Relaxed structures: LiPdGaCl6

In LiPdGaCl6, one Ga atom in 4 was replaced by Si, Co or Ge. All runs used one cell of 36 atoms, in which the atoms and the lattice relaxed.

LiPdGaCl6 (P-31c), relaxed in PBEsol (VASP):
{"group": "P-31c", "cell": {"a": 6.089, "c": 10.94}, "sites": [["Cl", "12i", 0.0122, 0.3451, 0.8733], ["Ga", "2d", "1/3", "2/3", 0.75], ["Li", "2c", "1/3", "2/3", 0.25], ["Pd", "2b", 0, 0, 0]]}

Si substituting for Ga in LiPdGaCl6 (P-31c), 1 in 4, relaxed in PBEsol (VASP):
{"group": "P312", "cell": {"a": 6.078, "c": 21.919}, "sites": [["Cl", "6l", 0.012, 0.345, 0.5617], ["Cl", "6l", 0.0301, 0.3645, 0.0583], ["Cl", "6l", 0.3437, 0.0121, 0.3116], ["Cl", "6l", 0.3492, 0.0127, 0.812], ["Ga", "1d", "1/3", "2/3", 0.5], ["Ga", "2i", "2/3", "1/3", 0.2498], ["Li", "1e", "2/3", "1/3", 0], ["Li", "1f", "2/3", "1/3", 0.5], ["Li", "2h", "1/3", "2/3", 0.2501], ["Pd", "2g", 0, 0, 0.1261], ["Pd", "2g", 0, 0, 0.3751], ["Si", "1c", "1/3", "2/3", 0]]}

Co substituting for Ga in LiPdGaCl6 (P-31c), 1 in 4, relaxed in PBEsol (VASP):
{"group": "P312", "cell": {"a": 6.037, "c": 21.82}, "sites": [["Cl", "6l", 0.011, 0.3441, 0.5622], ["Cl", "6l", 0.0286, 0.3607, 0.0596], ["Cl", "6l", 0.3434, 0.013, 0.8149], ["Cl", "6l", 0.3459, 0.0104, 0.3099], ["Co", "1c", "1/3", "2/3", 0], ["Ga", "1d", "1/3", "2/3", 0.5], ["Ga", "2i", "2/3", "1/3", 0.2471], ["Li", "1e", "2/3", "1/3", 0], ["Li", "1f", "2/3", "1/3", 0.5], ["Li", "2h", "1/3", "2/3", 0.2463], ["Pd", "2g", 0, 0, 0.1186], ["Pd", "2g", 0, 0, 0.3733]]}

Ge substituting for Ga in LiPdGaCl6 (P-31c), 1 in 4, relaxed in PBEsol (VASP):
{"group": "P312", "cell": {"a": 6.095, "c": 21.994}, "sites": [["Cl", "6l", 0.0125, 0.3449, 0.5613], ["Cl", "6l", 0.0165, 0.3409, 0.0626], ["Cl", "6l", 0.3446, 0.013, 0.3128], ["Cl", "6l", 0.3486, 0.0113, 0.8101], ["Ga", "1d", "1/3", "2/3", 0.5], ["Ga", "2i", "2/3", "1/3", 0.2512], ["Ge", "1c", "1/3", "2/3", 0], ["Li", "1e", "2/3", "1/3", 0], ["Li", "1f", "2/3", "1/3", 0.5], ["Li", "2h", "1/3", "2/3", 0.2521], ["Pd", "2g", 0, 0, 0.1285], ["Pd", "2g", 0, 0, 0.3758]]}
